Relaxed structures: RbH8InN4

Biaxial strain was applied to RbH8InN4 in the (001) plane. Positive strain is tensile. The atoms and the rest of the lattice relaxed, so that the only stress is the imposed one.

RbH8InN4 (P4/n), -1.5% biaxial strain in the (001) plane, relaxed in PBEsol (VASP):
{"group": "P4/n", "origin": 2, "cell": {"a": 7.477, "c": 5.487}, "sites": [["H", "8g", 0.0351, 0.4313, 0.7968], ["H", "8g", 0.0662, 0.6961, 0.406], ["In", "2a", 0.25, 0.75, 0], ["N", "8g", 0.0882, 0.6147, 0.2576], ["Rb", "2c", 0.25, 0.25, 0.2869]]}

RbH8InN4 (P4/n), -0.75% biaxial strain in the (001) plane, relaxed in PBEsol (VASP):
{"group": "P4/n", "origin": 2, "cell": {"a": 7.534, "c": 5.453}, "sites": [["H", "8g", 0.0326, 0.4308, 0.7951], ["H", "8g", 0.0683, 0.696, 0.4078], ["In", "2a", 0.25, 0.75, 0], ["N", "8g", 0.0899, 0.6145, 0.259], ["Rb", "2c", 0.25, 0.25, 0.284]]}

RbH8InN4 (P4/n), +0.75% biaxial strain in the (001) plane, relaxed in PBEsol (VASP):
{"group": "P4/n", "origin": 2, "cell": {"a": 7.648, "c": 5.391}, "sites": [["H", "8g", 0.0235, 0.4353, 0.7969], ["H", "8g", 0.0718, 0.6901, 0.411], ["In", "2a", 0.25, 0.75, 0], ["N", "8g", 0.0962, 0.6104, 0.2607], ["Rb", "2c", 0.25, 0.25, 0.2958]]}

RbH8InN4 (P4/n), +1.5% biaxial strain in the (001) plane, relaxed in PBEsol (VASP):
{"group": "P4/n", "origin": 2, "cell": {"a": 7.705, "c": 5.359}, "sites": [["H", "8g", 0.0183, 0.4382, 0.7971], ["H", "8g", 0.0737, 0.6876, 0.4127], ["In", "2a", 0.25, 0.75, 0], ["N", "8g", 0.0997, 0.6084, 0.2622], ["Rb", "2c", 0.25, 0.25, 0.3045]]}

RbH8InN4 (P4/n), +1.5% biaxial strain in the (001) plane, other dimensions held, relaxed in PBEsol (VASP):
{"group": "P4/n", "origin": 2, "cell": {"a": 7.705, "c": 5.421}, "sites": [["H", "8g", 0.0195, 0.4359, 0.8014], ["H", "8g", 0.0749, 0.6849, 0.4092], ["In", "2a", 0.25, 0.75, 0], ["N", "8g", 0.0995, 0.6075, 0.2582], ["Rb", "2c", 0.25, 0.25, 0.3127]]}
